Relaxed structures: AgBC4N4

In AgBC4N4, one Ag atom in 4 was replaced by W or Bi. All runs used one cell of 40 atoms, in which the atoms and the lattice relaxed.

W substituting for Ag in AgBC4N4 (P-43m), 1 in 4, spin-polarized, relaxed in r2SCAN:
{"group": "I-43m", "cell": {"a": 11.321}, "sites": [["Ag", "6b", 0, 0, 0.5], ["B", "8c", 0.2394, 0.2394, 0.7606], ["C", "8c", 0.1594, 0.1594, 0.8406], ["C", "24g", 0.1613, 0.3219, 0.6781], ["N", "8c", 0.0994, 0.0994, 0.9006], ["N", "24g", 0.1071, 0.3827, 0.6173], ["W", "2a", 0, 0, 0]]}

W substituting for Ag in AgBC4N4 (P-43m), 1 in 4, spin-polarized, relaxed in PBEsol:
{"group": "I-43m", "cell": {"a": 11.237}, "sites": [["Ag", "6b", 0, 0, 0.5], ["B", "8c", 0.2408, 0.2408, 0.7592], ["C", "8c", 0.1603, 0.1603, 0.8397], ["C", "24g", 0.1622, 0.3237, 0.6763], ["N", "8c", 0.0994, 0.0994, 0.9006], ["N", "24g", 0.1069, 0.3852, 0.6148], ["W", "2a", 0, 0, 0]]}

W substituting for Ag in AgBC4N4 (P-43m), 1 in 4, spin-polarized, relaxed in r2SCAN+D3(BJ)-ATM:
{"group": "I-43m", "cell": {"a": 11.286}, "sites": [["Ag", "6b", 0, 0, 0.5], ["B", "8c", 0.2398, 0.2398, 0.7602], ["C", "8c", 0.1597, 0.1597, 0.8403], ["C", "24g", 0.1616, 0.3223, 0.6777], ["N", "8c", 0.0995, 0.0995, 0.9005], ["N", "24g", 0.1072, 0.3833, 0.6167], ["W", "2a", 0, 0, 0]]}
